Crystal record: Pb5C2Ge3 (Cm)

This crystal was modelled from Si5C2Ge3 (Cm; itself made from SiGe by substitution) by replacing Si by Pb.

We optimised the atoms and lattice with plane-wave r2SCAN, keeping the symmetry. For comparison we relaxed it with the hybrid HSE06, PBEsol and the machine-learned potential PET-OMat-S.

Computing times, on virtual CPUs of a shared AMD EPYC server
Method | k-points | One run
r2SCAN | 8×8×8 | 3.4 min on 2 CPUs
PBEsol | 8×8×8 | 2.3 min on 2 CPUs
r2SCAN+rVV10 | 8×8×8 | 2.1 min on 2 CPUs
HSE06 | 8×8×8 | 1.8 min on 16 CPUs
PET-OMat-S | n/a | under 1 s on 1 CPU
One run is the wall time to compute the 10-atom cell from scratch, at fixed geometry with those k-points, plus any analysis of its bands, orbitals and charges, which differs between methods.

The formation energy's elemental references include diamond-cubic C. HSE06 tends to make a metal's bands too wide and its moments too large, so a GGA is often nearer to measurement. The density of states is a broadened average over interpolated bands, and can be 20% or more from the value at the Fermi level itself.

The crystal is monoclinic (Cm). Its primitive cell in extended XYZ format, in Å:
10
Lattice="0 -4.142 0 -7.0074 2.071 -0.0341 -1.9545 2.071 -8.9908" pbc="T T T"
C -3.878 0 -2.999
C -6.418 0 -8.753
Pb -8.722 0 -8.91
Pb -3.401 -2.071 -1.837
Pb -6.108 0 -3.614
Pb -2.71 0 -4.998
Pb -5.861 2.071 -7.633
Ge -0.659 -2.071 -1.366
Ge -6.986 2.071 -5.116
Ge -3.285 2.071 -6.651

Property | r2SCAN | HSE06 | PBEsol | PET-OMat-S
Formation energy (eV/atom) | 0.770 | 0.866 | 0.837 | 0.801
Volume per atom (Å³) | 26.07 | 25.72 | 25.69 | 27.14
Bulk modulus (GPa) | n/a | n/a | n/a | 47
Density of states at E_F (states/eV per atom) | 0.13 | 0.10 | 0.16 | n/a
Highest phonon at Γ (cm⁻¹) | 473 | n/a | 470 | 432

It has no band gap in r2SCAN. It has none in HSE06 either.

At 0 K, r2SCAN finds no imaginary vibration at the zone centre. In r2SCAN it is unstable against its elements.